Orthorhombic Zr3TiHf2Ge4 from first principles

Zr3TiHf2Ge4 was derived from Ti2TaGe2 (P4/mbm) by replacing 75% of the Ti by Zr in an ordered pattern, then replacing Ta by Hf.

r2SCAN: meta-GGA DFT (our DFT code), gave the structure
HSE06: hybrid DFT (our DFT code), relaxed for itself
PBEsol: plane-wave DFT (our DFT code), relaxed for itself
HISS+SOC: hybrid DFT (our DFT code), at the r2SCAN geometry

Computing times, on virtual CPUs of a shared AMD EPYC server
Method | k-points | One run
r2SCAN (our DFT code) | 5×5×9 | 2.2 min on 1 CPU
r2SCAN (GPAW) | 5×5×9 | not given
PBEsol (our DFT code) | 5×5×9 | 77 s on 1 CPU
TM (VASP) | 5×5×9 | not given
r2SCAN+rVV10 (our DFT code) | 5×5×9 | 76 s on 1 CPU
HISS+SOC (our DFT code) | 5×5×9 | 10 min on 16 CPUs
HSE06 (our DFT code) | 5×5×9 | 1.8 min on 8 CPUs
One run is the wall time to compute the 10-atom cell from scratch, at fixed geometry with those k-points, plus any analysis of its bands, orbitals and charges, which differs between methods.

HSE06 tends to make a metal's bands too wide and its moments too large, so a GGA is often nearer to measurement. HISS+SOC tends to make a metal's bands too wide and its moments too large, so a GGA is often nearer to measurement. HISS is a doubly range-separated hybrid on PBE, with exact exchange only at middle range. The density of states is a broadened average over interpolated bands, and can be 20% or more from the value at the Fermi level itself.

Property | Method and value
Formation energy (eV/atom) | r2SCAN gives −0.812, HSE06 gives −0.833, PBEsol gives −0.826
Volume per atom (Å³) | r2SCAN gives 18.70, HSE06 gives 18.62, PBEsol gives 18.20
Density of states at E_F (states/eV per atom) | r2SCAN gives 0.73, HSE06 gives 0.57, PBEsol gives 0.78, HISS+SOC gives 0.52

It has no band gap in r2SCAN, and the states at the Fermi level are mainly Zr d and Hf d. It has none in HISS+SOC or HSE06 either.

At 0 K, the machine-learned potential PET-MAD-S 1.6 finds no imaginary vibration in a supercell of 20 atoms.

The crystal is orthorhombic (Amm2). Its primitive cell in extended XYZ format, in Å:
10
Lattice="7.1262 0.0209 0 0.0209 7.1262 0 0 0 3.6826" pbc="T T T"
Zr 1.236 4.773 0
Zr 5.926 2.359 0
Zr 4.781 5.939 0
Ti 2.364 1.209 0
Ge 2.635 6.262 1.841
Ge 4.437 0.959 1.841
Ge 0.997 2.577 1.841
Ge 6.219 4.501 1.841
Hf 7.125 0.027 1.841
Hf 3.567 3.575 1.841